Relaxed structures: GeSi2

A uniaxial stress strained GeSi2 along [1-100]. Positive strain is tensile. Indices refer to the conventional cell of the ordered crystal (P-3m1). On the cubic axes of the simpler crystal in which Si and Ge aren't told apart, [1-100] is of the type <211>. The atoms and the rest of the lattice relaxed, so that the only stress is the imposed one.

GeSi2 (P-3m1), relaxed in rSCAN (GPAW):
{"group": "P-3m1", "cell": {"a": 3.902, "c": 9.54}, "sites": [["Ge", "2c", 0, 0, 0.3713], ["Si", "2d", "1/3", "2/3", 0.04], ["Si", "2d", "1/3", "2/3", 0.2866]]}

GeSi2 (P-3m1), -2.4% uniaxial strain along [1-100], relaxed in PBEsol (VASP):
{"group": "C2/m", "cell": {"a": 6.584, "b": 3.923, "c": 9.556, "beta": 90.46}, "sites": [["Ge", "4i", 0.0015, 0, 0.6282], ["Si", "4i", 0.1656, 0.5, 0.7137], ["Si", "4i", 0.1678, 0.5, 0.9595]]}

GeSi2 (P-3m1), -2.4% uniaxial strain along [1-100], relaxed in rSCAN (GPAW):
{"group": "C2/m", "cell": {"a": 6.597, "b": 3.928, "c": 9.572, "beta": 90.42}, "sites": [["Ge", "4i", 0.0014, 0, 0.6282], ["Si", "4i", 0.1657, 0.5, 0.7139], ["Si", "4i", 0.1677, 0.5, 0.9595]]}

GeSi2 (P-3m1), -1.2% uniaxial strain along [1-100], relaxed in PBEsol (VASP):
{"group": "C2/m", "cell": {"a": 6.665, "b": 3.908, "c": 9.54, "beta": 90.22}, "sites": [["Ge", "4i", 0.0007, 0, 0.6285], ["Si", "4i", 0.1661, 0.5, 0.7135], ["Si", "4i", 0.1672, 0.5, 0.9598]]}

GeSi2 (P-3m1), -1.2% uniaxial strain along [1-100], relaxed in rSCAN (GPAW):
{"group": "C2/m", "cell": {"a": 6.678, "b": 3.914, "c": 9.556, "beta": 90.2}, "sites": [["Ge", "4i", 0.0007, 0, 0.6285], ["Si", "4i", 0.1662, 0.5, 0.7136], ["Si", "4i", 0.1672, 0.5, 0.9597]]}

GeSi2 (P-3m1), +1.2% uniaxial strain along [1-100], relaxed in PBEsol (VASP):
{"group": "C2/m", "cell": {"a": 6.827, "b": 3.883, "c": 9.505, "beta": 90.2}, "sites": [["Ge", "4i", 0.0008, 0, 0.6291], ["Si", "4i", 0.1662, 0.5, 0.0397], ["Si", "4i", 0.167, 0.5, 0.287]]}

GeSi2 (P-3m1), +1.2% uniaxial strain along [1-100], relaxed in rSCAN (GPAW):
{"group": "C2/m", "cell": {"a": 6.84, "b": 3.891, "c": 9.524, "beta": 90.18}, "sites": [["Ge", "4i", 0.0006, 0, 0.629], ["Si", "4i", 0.1662, 0.5, 0.0398], ["Si", "4i", 0.167, 0.5, 0.2868]]}

GeSi2 (P-3m1), +2.4% uniaxial strain along [1-100], relaxed in PBEsol (VASP):
{"group": "C2/m", "cell": {"a": 6.908, "b": 3.872, "c": 9.487, "beta": 90.38}, "sites": [["Ge", "4i", 0.0014, 0, 0.6294], ["Si", "4i", 0.1657, 0.5, 0.0394], ["Si", "4i", 0.1673, 0.5, 0.2872]]}

GeSi2 (P-3m1), +2.4% uniaxial strain along [1-100], relaxed in rSCAN (GPAW):
{"group": "C2/m", "cell": {"a": 6.921, "b": 3.881, "c": 9.507, "beta": 90.35}, "sites": [["Ge", "4i", 0.0012, 0, 0.6293], ["Si", "4i", 0.1658, 0.5, 0.0396], ["Si", "4i", 0.1674, 0.5, 0.2871]]}

GeSi2 (P-3m1), +2.4% uniaxial strain along [1-100], other dimensions held, relaxed in PBEsol (VASP):
{"group": "C2/m", "cell": {"a": 6.908, "b": 3.895, "c": 9.522, "beta": 90.0}, "sites": [["Ge", "4i", 0.0015, 0, 0.3706], ["Si", "4i", 0.1658, 0.5, 0.9605], ["Si", "4i", 0.1671, 0.5, 0.7129]]}

GeSi2 (P-3m1), +2.4% uniaxial strain along [1-100], other dimensions held, relaxed in rSCAN (GPAW):
{"group": "C2/m", "cell": {"a": 6.921, "b": 3.902, "c": 9.54, "beta": 90.0}, "sites": [["Ge", "4i", 0.0012, 0, 0.3707], ["Si", "4i", 0.1659, 0.5, 0.9604], ["Si", "4i", 0.1673, 0.5, 0.713]]}
